Trigonal SnPb3Ge4 from first principles

SnPb3Ge4 was modelled from SnSi3Ge4 (P3m1; itself made from Si by substitution) by replacing Si by Pb.

Method
PBE: plane-wave DFT (VASP), gave the structure
PET-MAD-S 1.6: machine-learned potential, relaxed for itself

Computing times, on virtual CPUs of a shared server
Method | k-points | One run
PBE (VASP) | 8×8×1 | 3.9 min on 12 CPUs
PET-MAD-S 1.6 | n/a | under 1 s on 1 CPU
One run is the wall time to compute the 16-atom cell from scratch, at fixed geometry with those k-points, plus any analysis of its bands, orbitals and charges, which differs between methods.

Structure
The crystal is trigonal (P3m1). Its primitive cell in extended XYZ format, in Å:
16
Lattice="-2.2498 3.8967 0 -2.2498 -3.8967 0 0 0 29.6151" pbc="T T T"
Pb -2.25 1.299 3.274
Pb -2.25 1.299 7.734
Pb -2.25 -1.299 14.367
Pb -2.25 1.299 18.106
Pb -2.25 1.299 25.411
Pb -2.25 -1.299 29.153
Ge -2.25 1.299 0.492
Ge -2.25 -1.299 4.256
Ge -2.25 -1.299 6.755
Ge -2.25 -1.299 11.556
Ge -2.25 1.299 15.312
Ge -2.25 -1.299 19.055
Ge -2.25 1.299 22.613
Ge -2.25 -1.299 26.356
Sn -2.25 1.299 10.715
Sn -2.25 -1.299 21.766

Stability
At 0 K, PET-MAD-S 1.6 finds no imaginary vibration in a supercell of 64 atoms. In PBE it is unstable against its elements.

Properties
Property | PBE | PET-MAD-S 1.6
Formation energy (eV/atom) | 0.224 | 0.191
Volume per atom (Å³) | 32.45 | 31.41
Bulk modulus (GPa) | n/a | 47

It has no band gap in PBE.